Relaxed structures: Pd5In3

The amount of Al in Pd5In3 was varied, by putting it in place of one In atom (next to 4 In and 8 Pd) in cells of 32 and 16 atoms. In each cell the atoms and the lattice relaxed.

Pd5In3 (Pbam), relaxed in PBE (VASP):
{"group": "Pbam", "cell": {"a": 5.749, "b": 11.324, "c": 4.244}, "sites": [["In", "2a", 0, 0, 0], ["In", "4h", 0.1804, 0.3573, 0.5], ["Pd", "2c", 0, 0.5, 0], ["Pd", "4g", 0.0632, 0.756, 0], ["Pd", "4h", 0.203, 0.1102, 0.5]]}

Al substituting for In (next to 4 In and 8 Pd) in Pd5In3 (Pbam), 8.33% Al, relaxed in PBE (VASP):
{"group": "C2/m", "cell": {"a": 11.367, "b": 8.567, "c": 11.216, "beta": 90.66}, "sites": [["Al", "2d", 0, 0.5, 0.5], ["In", "2c", 0, 0, 0.5], ["In", "4i", 0.2495, 0, 0.9999], ["In", "8j", 0.0877, 0.2513, 0.8544], ["In", "8j", 0.1646, 0.2487, 0.358], ["Pd", "2a", 0, 0, 0], ["Pd", "2b", 0, 0.5, 0], ["Pd", "4i", 0.0352, 0, 0.2567], ["Pd", "4i", 0.036, 0.5, 0.2661], ["Pd", "4i", 0.2136, 0, 0.7549], ["Pd", "4i", 0.2145, 0.5, 0.755], ["Pd", "4i", 0.2424, 0.5, 0.498], ["Pd", "8j", 0.0923, 0.2601, 0.6029], ["Pd", "8j", 0.1511, 0.2506, 0.1094]]}

Al substituting for In (next to 4 In and 8 Pd) in Pd5In3 (Pbam), 16.7% Al, relaxed in PBE (VASP):
16
Lattice="0 0 4.2256 5.695 0.0296 0 0.0583 11.2049 0" pbc="T T T"
In 0 0 0
Pd 2.847 0.015 0
Pd 5.321 2.778 0
Pd 2.491 3.016 0
Pd 0.029 5.602 0
Al 2.877 5.617 0
Pd 3.262 8.218 0
Pd 0.432 8.457 0
Pd 1.16 1.251 2.113
In 3.863 1.664 2.113
In 0.99 4.032 2.113
Pd 3.899 4.519 2.113
Pd 1.854 6.715 2.113
In 4.763 7.203 2.113
In 1.891 9.57 2.113
Pd 4.593 9.984 2.113
